Tetragonal B4P2BiSb from first principles

This crystal was derived from B4P2AsSb (P-4m2; itself made from BP by substitution) by replacing As by Bi.

r2SCAN: meta-GGA DFT (our DFT code), gave the structure
HSE06: hybrid DFT (our DFT code), relaxed for itself
PBEsol: plane-wave DFT (our DFT code), relaxed for itself

Computing times, on virtual CPUs of a shared AMD EPYC server
Method | k-points | One run
r2SCAN (our DFT code) | 8×8×3 | 30 s on 1 CPU
r2SCAN (GPAW) | 8×8×3 | not given
PBEsol (our DFT code) | 8×8×3 | 16 s on 1 CPU
TPSS (VASP) | 8×8×3 | not given
MS0 (VASP) | 8×8×3 | not given
HSE06 (our DFT code) | 8×8×3 | 51 s on 2 CPUs
HISS (our DFT code) | 8×8×3 | 61 s on 2 CPUs
RPA@r2SCAN (VASP) | n/a | not given
One run is the wall time to compute the 8-atom cell from scratch, at fixed geometry with those k-points, plus any analysis of its bands, orbitals and charges, which differs between methods. The RPA's time for a cell covers about twenty starts of its program, on the primitive cell and several k-meshes, which count as one run.

Spin-orbit coupling is left out of the properties listed below, though the crystal holds Bi and Sb. The formation energy's elemental references include orthorhombic P.

Property | r2SCAN | HSE06 | PBEsol
Band gap (eV) | 0.31 | 0.80 | 0.07
Formation energy (eV/atom) | 0.209 | 0.203 | 0.230
Volume per atom (Å³) | 15.11 | 14.92 | 14.88
Bulk modulus (GPa) | n/a | 130 | 125
Harmonic-mean electron mass (m_e) | 0.271 | n/a | n/a
Harmonic-mean hole mass (m_e) | 0.21 | 0.23 | n/a

In r2SCAN the gap is indirect. The hybrid HISS in our DFT code disagrees on the band gap, giving 1.08 eV. The cohesive energies that follow leave out zero-point motion and spin-orbit coupling. Auxiliary-field quantum Monte Carlo (AFQMC, in our DFT code with VASP) gives a cohesive energy of 4.39 ± 0.06 eV/atom at the r2SCAN geometry, while PBEsol gives 4.83, r2SCAN gives 4.32, Hartree-Fock gives 2.43 and the RPA on Hartree-Fock's orbitals gives 4.00.

At 0 K, r2SCAN finds no imaginary vibration at the zone centre. In r2SCAN it is unstable against its elements. The RPA's numerical error is about 5 meV per atom in a crystal with a clear gap and 15 in one without, or at times three times that, so it doesn't resolve smaller differences. In RPA@r2SCAN (VASP), at the r2SCAN geometry, this crystal's formation energy from the elements is 0.154 eV/atom.

{"space_group": "P-4m2 (No. 115)", "abc_angstrom": [3.474, 3.474, 10.018], "angles": [90, 90, 90], "sites": [["B", "2g", 0, 0.5, 0.1503], ["B", "2g", 0.5, 0, 0.3612], ["P", "2f", 0.5, 0.5, 0.2544], ["Bi", "1a", 0, 0, 0], ["Sb", "1d", 0, 0, 0.5]]}

Bi has 4 B at 2.30 Å.